Computed properties of Hg4S2SeTe (P3m1)

This crystal was built from Zn4S2SeTe (P3m1; itself made from ZnS by substitution) by replacing Zn by Hg.

Method
Structure relaxed by PBEsol in the program VASP. Relaxed separately: the machine-learned potential MACE-MPA-0 and PBE (GPAW).

Computing times, on virtual CPUs of a shared server
Method | k-points | One run
PBEsol (VASP) | 6×6×2 | not given
PBE (GPAW) | 6×6×2 | 86 s on 2 CPUs
SCAN (GPAW) | 6×6×2 | 3.1 min on 2 CPUs
HSE06 (VASP) | 4×4×1 | not given
MACE-MPA-0 | n/a | under 1 s on 1 CPU
One run is the wall time to compute the 8-atom cell from scratch, at fixed geometry with those k-points, plus any analysis of its bands, orbitals and charges, which differs between methods.

The formation energy's elemental references include the S8 molecule.

Structure
The crystal is trigonal (P3m1). Its primitive cell in JSON:
{"lattice_angstrom": [[4.3135, 0.0, 0.0], [-2.1567, 3.7356, 0.0], [0.0, 0.0, 14.1815]], "species": ["S", "S", "Hg", "Hg", "Hg", "Hg", "Se", "Te"], "fractional": [[0.3333, 0.6667, 0.6812], [0.3333, 0.6667, 0.1963], [0.0, 0.0, 0.7342], [0.6667, 0.3333, 0.2482], [0.3333, 0.6667, 0.5012], [0.3333, 0.6667, 0.0187], [0.6667, 0.3333, 0.4365], [0.0, 0.0, 0.9338]]}

Stability
At 0 K, PBEsol finds no imaginary vibration at the zone centre.

Properties
Property | PBEsol | MACE-MPA-0 | PBE
Formation energy (eV/atom) | −0.143 | −0.146 | −0.178
Volume per atom (Å³) | 28.56 | 30.63 | 30.34
Bulk modulus (GPa) | n/a | 40 | n/a
Highest TO phonon at Γ (cm⁻¹) | 255 | 231 | n/a

It has no band gap in PBEsol. In GPAW, PBEsol gives a formation energy of −0.183 eV/atom. The force field Stillinger-Weber disagrees on the highest TO phonon at Γ, giving 335 cm⁻¹.